Tetragonal BaTaPO2 from first principles

BaTaPO2 was modelled from BaTaNO2 (P4/mmm) by replacing N by P.

How was it computed?
The geometry is from r2SCAN (VASP, 520 eV cutoff) under symmetry constraints. Values from PBEsol (VASP), the machine-learned potential SevenNet-l3i5 and TPSS (VASP) follow a separate relaxation.

Computing times, on virtual CPUs of a shared Intel Xeon server
Method | k-points | One run
r2SCAN (VASP) | 9×9×9 | not given
r2SCAN (GPAW) | 9×9×9 | 2.3 min on 6 CPUs
PBEsol (VASP) | 9×9×9 | not given
TPSS (VASP) | 9×9×9 | not given
SevenNet-l3i5 | n/a | under 1 s on 1 CPU
One run is the wall time to compute the 5-atom cell from scratch, at fixed geometry with those k-points, plus any analysis of its bands, orbitals and charges, which differs between methods.

A machine-learned potential finds that this structure, once disturbed, distorts and gains at least 94 meV per atom. The formation energy's elemental references include orthorhombic P. The density of states is a broadened average over interpolated bands, and can be 20% or more from the value at the Fermi level itself.

Where are the atoms?
data_BaTaPO2
_symmetry_space_group_name_H-M 'P4/mmm'
_symmetry_Int_Tables_number 123
_cell_length_a 4.176
_cell_length_b 4.176
_cell_length_c 4.933
_cell_angle_alpha 90
_cell_angle_beta 90
_cell_angle_gamma 90
loop_
_atom_site_label
_atom_site_fract_x
_atom_site_fract_y
_atom_site_fract_z
P1 0.5 0.5 0
O1 0 0.5 0.5
Ba1 0 0 0
Ta1 0.5 0.5 0.5

What is known of its stability?
At 0 K, local-orbital PBEsol in the program CP2K finds it unstable, with imaginary vibration at the zone centre (down to 162i cm⁻¹).

What does the calculation predict?
Formation energy (eV/atom): r2SCAN gives −2.162, PBEsol gives −2.020, SevenNet-l3i5 gives −1.957, TPSS gives −1.976
Volume per atom (Å³): r2SCAN gives 17.20, PBEsol gives 16.89, SevenNet-l3i5 gives 17.17, TPSS gives 17.34
Bulk modulus (GPa): PBEsol gives 142, SevenNet-l3i5 gives 143
Density of states at E_F (states/eV per atom): r2SCAN gives 0.16, PBEsol gives 0.21, TPSS gives 0.18
Shear modulus (GPa): PBEsol gives 82, SevenNet-l3i5 gives 78
Debye temperature from elasticity (K): PBEsol gives 426, SevenNet-l3i5 gives 417

It has no band gap in r2SCAN, and the states at the Fermi level are mainly P p and Ta d.